Crystal record: Pt2FeCo (Imm2)

This crystal was derived from Mn2FeCo (Imm2; itself made from Fe by substitution) by replacing Mn by Pt.

Structure relaxed by PBEsol in the program VASP. Also run on that structure: the hybrid HSE06 (our DFT code).

Computing times, on virtual CPUs of a shared AMD EPYC server
Method | k-points | One run
PBEsol (VASP) | 13×13×13 | not given
r2SCAN (our DFT code) | 13×13×13 | 2.5 min on 1 CPU
HSE06 (our DFT code) | 11×11×11 | 53 s on 16 CPUs
HSE03 (our DFT code) | 11×11×11 | 1.9 min on 16 CPUs
PBEsol+DMFT (w2dynamics) | 14×14×14 | not given
One run is the wall time to compute the 4-atom cell from scratch, at fixed geometry with those k-points, plus any analysis of its bands, orbitals and charges, which differs between methods. DMFT's k-points and times are for primitive cells, which can have fewer atoms, and one run covers its bands and all the iterations of its loop.

A machine-learned potential finds that this structure, once disturbed, distorts and gains at least 75 meV per atom. The anisotropy is the energy with the spins across an axis, as a mean over such directions, less that with them along it. Here that axis is the orthorhombic axis of 8.80 Å. It is the spin-orbit part alone, with no dipolar or shape energy, for a perfectly ordered crystal at 0 K, from the magnetic force theorem on a finer k-mesh than the one listed (in the first method, 24×24×24). In tests on 17 metals, PBEsol gave the measured sign for 16, but came within a factor of two for only 10. HSE06 tends to make a metal's bands too wide and its moments too large, so a GGA is often nearer to measurement. Bulk Pt2FeCo was computed with parallel spins. At its relaxed geometry under PBEsol, one antiparallel start ends within 15 meV per magnetic atom, so the true order is left open.

data_Pt2FeCo
_symmetry_space_group_name_H-M 'Imm2'
_symmetry_Int_Tables_number 44
_cell_length_a 2.763
_cell_length_b 4.358
_cell_length_c 8.8
_cell_angle_alpha 90
_cell_angle_beta 90
_cell_angle_gamma 90
loop_
_atom_site_label
_atom_site_fract_x
_atom_site_fract_y
_atom_site_fract_z
Pt1 0 0 0.4832
Pt2 0 0.5 0.2676
Fe1 0 0 0.0191
Co1 0.5 0 0.23

Formation energy (eV/atom): PBEsol gives −0.023
Spin moment per atom (μB): PBEsol gives 1.37, HSE06 gives 1.58
Volume per atom (Å³): PBEsol gives 13.24
Magnetocrystalline anisotropy (positive for an easy axis), in meV/atom: PBEsol gives −0.665

It has no band gap in PBEsol, and the states at the Fermi level are mainly Co d and Pt d. It has none in HSE06 or HSE03 either. r2SCAN in our DFT code disagrees on the magnetocrystalline anisotropy (positive for an easy axis), giving −0.080 meV/atom. The machine-learned potential SevenNet-0 has no result, as it relaxes the parent to another structure. Dynamical mean-field theory (PBEsol+DMFT in w2dynamics; U = 7.3 eV and J = 0.88 eV on Co d; U = 6.6 eV and J = 0.82 eV on Fe d) describes the paramagnet at 600 K. Such results depend on U and J. The paramagnet is a bad metal, in which d electrons of Fe scatter too strongly to form quasiparticles, so it has no mass enhancement. It has unscreened d moments of up to 2.6 μB.

At 0 K, PBEsol in our DFT code finds it unstable, with imaginary vibration at the zone centre (down to 62i cm⁻¹).